Relaxed structures: NbPdCu4

One point defect at a time was put into NbPdCu4: Cu-on-Nb antisite; Pd vacancy; Cu-on-Pd antisite. The perfect cell has 24 atoms. Its lattice was held, and the atoms relaxed.

NbPdCu4 (F-43m), relaxed in PBEsol:
{"group": "F-43m", "cell": {"a": 6.73}, "sites": [["Cu", "16e", 0.1247, 0.1247, 0.3753], ["Nb", "4a", 0, 0, 0], ["Pd", "4d", 0.25, 0.25, 0.75]]}

A neutral Cu-on-Nb antisite in NbPdCu4 (F-43m), 24-atom cell, relaxed in r2SCAN:
{"group": "P-43m", "cell": {"a": 6.764}, "sites": [["Cu", "1a", 0, 0, 0], ["Cu", "4e", 0.3743, 0.3743, 0.3743], ["Cu", "12i", 0.1226, 0.1226, 0.3715], ["Nb", "3c", 0, 0.5, 0.5], ["Pd", "4e", 0.2586, 0.2586, 0.7414]]}

A neutral Cu-on-Nb antisite in NbPdCu4 (F-43m), 24-atom cell, relaxed in PBEsol:
{"group": "P-43m", "cell": {"a": 6.73}, "sites": [["Cu", "1a", 0, 0, 0], ["Cu", "4e", 0.3744, 0.3744, 0.3744], ["Cu", "12i", 0.1227, 0.1227, 0.3716], ["Nb", "3c", 0, 0.5, 0.5], ["Pd", "4e", 0.2583, 0.2583, 0.7417]]}

A neutral Pd vacancy in NbPdCu4 (F-43m), 24-atom cell, relaxed in r2SCAN:
{"group": "P-43m", "cell": {"a": 6.764}, "sites": [["Cu", "4e", 0.1258, 0.1258, 0.1258], ["Cu", "12i", 0.1269, 0.3755, 0.3755], ["Nb", "4e", 0.2504, 0.2504, 0.7496], ["Pd", "3d", 0, 0, 0.5]]}

A neutral Pd vacancy in NbPdCu4 (F-43m), 24-atom cell, relaxed in PBEsol:
{"group": "P-43m", "cell": {"a": 6.73}, "sites": [["Cu", "4e", 0.1257, 0.1257, 0.1257], ["Cu", "12i", 0.1267, 0.3755, 0.3755], ["Nb", "4e", 0.2498, 0.2498, 0.7502], ["Pd", "3d", 0, 0, 0.5]]}

A neutral Cu-on-Pd antisite in NbPdCu4 (F-43m), 24-atom cell, relaxed in r2SCAN:
{"group": "P-43m", "cell": {"a": 6.764}, "sites": [["Cu", "1b", 0.5, 0.5, 0.5], ["Cu", "4e", 0.1256, 0.1256, 0.1256], ["Cu", "12i", 0.1274, 0.3759, 0.3759], ["Nb", "4e", 0.2475, 0.2475, 0.7525], ["Pd", "3d", 0, 0, 0.5]]}

A neutral Cu-on-Pd antisite in NbPdCu4 (F-43m), 24-atom cell, relaxed in PBEsol:
{"group": "P-43m", "cell": {"a": 6.73}, "sites": [["Cu", "1b", 0.5, 0.5, 0.5], ["Cu", "4e", 0.1256, 0.1256, 0.1256], ["Cu", "12i", 0.1272, 0.3758, 0.3758], ["Nb", "4e", 0.2476, 0.2476, 0.7524], ["Pd", "3d", 0, 0, 0.5]]}
